Relaxed structures: HfSnO4

One point defect at a time was put into HfSnO4: O vacancy (next to 1 Hf and 2 Sn); Hf-on-Sn antisite. The perfect cell has 24 atoms. Its lattice was held, and the atoms relaxed.

A neutral O vacancy (next to 1 Hf and 2 Sn) in HfSnO4 (Cmmm), 24-atom cell, relaxed in PBE (VASP):
{"group": "Imm2", "cell": {"a": 6.847, "b": 12.891, "c": 6.897}, "sites": [["Hf", "2a", 0, 0, 0.5176], ["Hf", "2b", 0, 0.5, 0.4928], ["Hf", "4d", 0, 0.2504, 0.5037], ["O", "2a", 0, 0, 0.7989], ["O", "2b", 0, 0.5, 0.1894], ["O", "2b", 0, 0.5, 0.7997], ["O", "4d", 0, 0.2439, 0.8081], ["O", "4d", 0, 0.2556, 0.1979], ["O", "8e", 0.1916, 0.3752, 0.5046], ["O", "8e", 0.192, 0.1231, 0.4857], ["Sn", "4d", 0, 0.1206, 0.0208], ["Sn", "4d", 0, 0.3742, 0.992]]}

A neutral Hf-on-Sn antisite in HfSnO4 (Cmmm), 24-atom cell, relaxed in PBE (VASP):
{"group": "Immm", "cell": {"a": 6.847, "b": 6.897, "c": 12.891}, "sites": [["Hf", "2a", 0, 0, 0], ["Hf", "4j", 0, 0.5, 0.1256], ["Hf", "4j", 0, 0.5, 0.3756], ["O", "4e", 0.1943, 0.5, 0.5], ["O", "4f", 0.1934, 0.5, 0], ["O", "8l", 0, 0.1953, 0.1251], ["O", "8l", 0, 0.1956, 0.3754], ["O", "8m", 0.194, 0.5, 0.2504], ["Sn", "2c", 0, 0, 0.5], ["Sn", "4i", 0, 0, 0.2503]]}
